SOBr2 (P21/m)

The starting structure is a calculated one from the Alexandria database (agm005707402).

Method
Structure relaxed by r2SCAN+D3(BJ) in the program VASP. Also run on that structure: the hybrid HSE06+D3(BJ) (VASP). Relaxed separately: rev-vdW-DF2 (VASP) and the machine-learned potential MACE-MPA-0+D3(BJ).

Computing times, on virtual CPUs of a shared Intel Xeon server
Method | k-points | One run
r2SCAN+D3(BJ) (VASP) | 6×2×6 | not given
r2SCAN+D3(BJ) (GPAW) | 6×2×6 | 4.3 min on 6 CPUs
rev-vdW-DF2 (VASP) | 6×2×6 | not given
r2SCAN+D4 (VASP) | 6×2×6 | not given
v2-sregTM (VASP) | 6×2×6 | not given
RS-DDH (VASP) | 4×1×3 | not given
HSE06+D3(BJ) (VASP) | 4×1×3 | not given
HSE06+BSE (VASP) | 7×3×6 | not given
MACE-MPA-0+D3(BJ) | n/a | under 1 s on 1 CPU
One run is the wall time to compute the 8-atom cell from scratch, at fixed geometry with those k-points, plus any analysis of its bands, orbitals and charges, which differs between methods. One run of RS-DDH (VASP) leaves out the run for its permittivity. The time of a method with +BSE in its name includes its semilocal bands and screening, but not the run whose gap it borrows.

The formation energy's elemental references include the Br2 molecule and the S8 molecule.

Structure
{"space_group": "P21/m (No. 11)", "abc_angstrom": [4.218, 11.63, 4.351], "angles": [90, 95.48, 90], "sites": [["O", "2e", 0.1091, 0.25, 0.1856], ["S", "2e", 0.0412, 0.25, 0.8547], ["Br", "4f", 0.2995, 0.5993, 0.2697]]}

S has 2 Br at 2.30 and 1 O at 1.44 Å.

Properties
Property | r2SCAN+D3(BJ) | HSE06+D3(BJ) | rev-vdW-DF2 | MACE-MPA-0+D3(BJ)
Band gap (eV) | 2.63 | 3.40 | 2.10 | n/a
Formation energy (eV/atom) | −0.618 | n/a | −0.649 | −0.735
Volume per atom (Å³) | 26.56 | n/a | 25.91 | 29.24
Bulk modulus (GPa) | n/a | n/a | n/a | 11
Harmonic-mean electron mass (m_e) | 2.056 | n/a | 1.931 | n/a

In r2SCAN+D3(BJ) the gap is indirect; the valence edge is mainly Br p; the conduction edge is mainly S p and Br p. Excitons were added by the Bethe-Salpeter equation (HSE06+BSE, in VASP), on r2SCAN bands moved rigidly to the gap of HSE06+D3(BJ). In tests, such excitons' binding energies lay 10 to 90% above those of published calculations. The ions are held still. In a polar crystal their screening weakens the real binding, at times severalfold if it is well under 1 eV. HSE06's gap is often 1 to 3 eV too narrow in a wide-gap crystal, and about 1 eV in a thin film, which puts the excitons too low by as much, and an index up to 15% too high. In HSE06+BSE, the lowest direct exciton's binding energy is 1.38 eV and the lowest bright exciton's energy is 2.36 eV. The binding energy counts from the smallest direct gap, and that exciton is dark or weak.

Stability
At 0 K, MACE-MPA-0+D3(BJ) finds no imaginary vibration in a supercell of 32 atoms.